Relaxed structures: B6N5P

In B6N5P, every P atom was replaced by As or Sb. Each began in the structure of B6N5P, and the atoms and the lattice relaxed within its symmetry.

B6N5P (P-6m2), unstable to distortion according to a learned potential, relaxed in r2SCAN+D3(BJ) (VASP):
{"group": "P-6m2", "cell": {"a": 2.645, "c": 20.049}, "sites": [["B", "1e", "2/3", "1/3", 0], ["B", "1f", "2/3", "1/3", 0.5], ["B", "2i", "2/3", "1/3", 0.1665], ["B", "2i", "2/3", "1/3", 0.3327], ["N", "1c", "1/3", "2/3", 0], ["N", "2g", 0, 0, 0.1665], ["N", "2h", "1/3", "2/3", 0.3325], ["P", "1b", 0, 0, 0.5]]}

B6N5P (P-6m2), unstable to distortion according to a learned potential, relaxed in rev-vdW-DF2 (Quantum ESPRESSO):
{"group": "P-6m2", "cell": {"a": 2.66, "c": 19.938}, "sites": [["B", "1e", "2/3", "1/3", 0], ["B", "1f", "2/3", "1/3", 0.5], ["B", "2i", "2/3", "1/3", 0.1665], ["B", "2i", "2/3", "1/3", 0.3328], ["N", "1c", "1/3", "2/3", 0], ["N", "2g", 0, 0, 0.1665], ["N", "2h", "1/3", "2/3", 0.3326], ["P", "1b", 0, 0, 0.5]]}

B6N5As (P-6m2), unstable to distortion according to a learned potential, relaxed in rev-vdW-DF2 (Quantum ESPRESSO):
{"group": "P-6m2", "cell": {"a": 2.724, "c": 19.977}, "sites": [["As", "1b", 0, 0, 0.5], ["B", "1e", "2/3", "1/3", 0], ["B", "1f", "2/3", "1/3", 0.5], ["B", "2i", "2/3", "1/3", 0.1658], ["B", "2i", "2/3", "1/3", 0.3317], ["N", "1c", "1/3", "2/3", 0], ["N", "2g", 0, 0, 0.1658], ["N", "2h", "1/3", "2/3", 0.3316]]}

B6N5Sb (P-6m2), unstable to distortion according to a learned potential, relaxed in rev-vdW-DF2 (Quantum ESPRESSO):
{"group": "P-6m2", "cell": {"a": 2.855, "c": 19.783}, "sites": [["B", "1e", "2/3", "1/3", 0], ["B", "1f", "2/3", "1/3", 0.5], ["B", "2i", "2/3", "1/3", 0.1658], ["B", "2i", "2/3", "1/3", 0.33], ["N", "1c", "1/3", "2/3", 0], ["N", "2g", 0, 0, 0.166], ["N", "2h", "1/3", "2/3", 0.3304], ["Sb", "1b", 0, 0, 0.5]]}

B6N5As (P-6m2), held on the lattice of B6N5P, relaxed in r2SCAN+D3(BJ) (VASP):
{"group": "P-6m2", "cell": {"a": 2.645, "c": 20.065}, "sites": [["As", "1b", 0, 0, 0.5], ["B", "1e", "2/3", "1/3", 0], ["B", "1f", "2/3", "1/3", 0.5], ["B", "2i", "2/3", "1/3", 0.1663], ["B", "2i", "2/3", "1/3", 0.3323], ["N", "1c", "1/3", "2/3", 0], ["N", "2g", 0, 0, 0.1663], ["N", "2h", "1/3", "2/3", 0.3321]]}

B6N5As (P-6m2), held on the lattice of B6N5P, relaxed in rev-vdW-DF2 (Quantum ESPRESSO):
{"group": "P-6m2", "cell": {"a": 2.66, "c": 19.932}, "sites": [["As", "1b", 0, 0, 0.5], ["B", "1e", "2/3", "1/3", 0], ["B", "1f", "2/3", "1/3", 0.5], ["B", "2i", "2/3", "1/3", 0.1661], ["B", "2i", "2/3", "1/3", 0.3319], ["N", "1c", "1/3", "2/3", 0], ["N", "2g", 0, 0, 0.1661], ["N", "2h", "1/3", "2/3", 0.3317]]}
